Computed properties of Ta4RuCo (I422)

Ta4RuCo was built from Ta4FeCo (I422) by replacing Fe by Ru.

Method
Our DFT code relaxed the cell in PBEsol, with our DFT code's soft PAW datasets, plane waves to 420 eV, Gaussian smearing of 0.1 eV. A copy was also relaxed with the hybrid HSE06 (our DFT code), the machine-learned potential PET-OMat-S and optB88-vdW (VASP).

Computing times, on virtual CPUs of a shared AMD EPYC server
Method | k-points | One run
PBEsol (our DFT code) | 10×10×10 | 55 s on 1 CPU
optB88-vdW (VASP) | 10×10×10 | not given
r2SCAN (our DFT code) | 10×10×10 | 59 s on 1 CPU
HSE06 (our DFT code) | 8×8×8 | 60 s on 6 CPUs
PET-OMat-S | n/a | under 1 s on 1 CPU
One run is the wall time to compute the 6-atom cell from scratch, at fixed geometry with those k-points, plus any analysis of its bands, orbitals and charges, which differs between methods.

The properties listed below are for a state with no moment on Co. HSE06 tends to make a metal's bands too wide and its moments too large, so a GGA is often nearer to measurement. The density of states is a broadened average over interpolated bands, and can be 20% or more from the value at the Fermi level itself.

Structure
The crystal is tetragonal (I422). Its primitive cell in POSCAR format:
Ta4RuCo
1.0
0 2.542 -4.3396
0 2.542 4.3396
4.3396 -2.542 0
Ru Co Ta
1 1 4
Direct
0 0 0
0.5 0.5 0
0.9101 0.4101 0.8203
0.4101 0.5899 0.5
0.5899 0.0899 0.1797
0.0899 0.9101 0.5

Stability
At 0 K, PBEsol finds no imaginary vibration at the zone centre.

Properties
Property | PBEsol | HSE06 | PET-OMat-S | optB88-vdW
Formation energy (eV/atom) | −0.177 | −0.126 | −0.162 | n/a
Volume per atom (Å³) | 15.96 | 16.13 | 16.50 | 16.42
Bulk modulus (GPa) | 238 | 239 | 210 | n/a
Density of states at E_F (states/eV per atom) | 0.92 | 0.60 | n/a | 0.96
Shear modulus (GPa) | 67 | 65 | 49 | n/a
Debye temperature from elasticity (K) | 278 | 275 | 240 | n/a
Highest phonon at Γ (cm⁻¹) | 316 | 304 | 289 | n/a

It has no band gap in PBEsol. It has none in HSE06 either.